Sc6ZnS2 (P-62m)

Sc6ZnS2 was built from Sc6ZnTe2 (P-62m) by replacing Te by S.

The geometry is from r2SCAN (VASP, 450 eV cutoff) under symmetry constraints. Values from PBEsol (VASP) and the machine-learned potential PET-OMat-S follow a separate relaxation.

Computing times, on virtual CPUs of a shared Intel Xeon server
Method | k-points | One run
r2SCAN (VASP) | 5×5×9 | 5.9 min on 2 CPUs
PBEsol (VASP) | 5×5×9 | 92 s on 1 CPU
OFR2 (VASP) | 5×5×9 | 2.8 min on 2 CPUs
PET-OMat-S | n/a | under 1 s on 1 CPU
One run is the wall time to compute the 9-atom cell from scratch, at fixed geometry with those k-points, plus any analysis of its bands, orbitals and charges, which differs between methods.

The formation energy's elemental references include the S8 molecule. The density of states is a broadened average over interpolated bands, and can be 20% or more from the value at the Fermi level itself.

data_Sc6ZnS2
_symmetry_space_group_name_H-M 'P-62m'
_symmetry_Int_Tables_number 189
_cell_length_a 7.324
_cell_length_b 7.324
_cell_length_c 3.705
_cell_angle_alpha 90
_cell_angle_beta 90
_cell_angle_gamma 120
loop_
_atom_site_label
_atom_site_fract_x
_atom_site_fract_y
_atom_site_fract_z
Sc1 0 0.5967 0
Sc2 0 0.2667 0.5
Zn1 0 0 0
S1 0.3333 0.6667 0.5

At 0 K, PET-OMat-S finds it unstable against strain.

Method | Formation energy (eV/atom) | Volume per atom (Å³) | Density of states at E_F (states/eV per atom)
r2SCAN | −0.852 | 19.12 | 1.23
PBEsol | −0.823 | 18.38 | 1.41
PET-OMat-S | −0.752 | 19.25 | n/a

It has no band gap in r2SCAN, and the states at the Fermi level are mainly Sc d.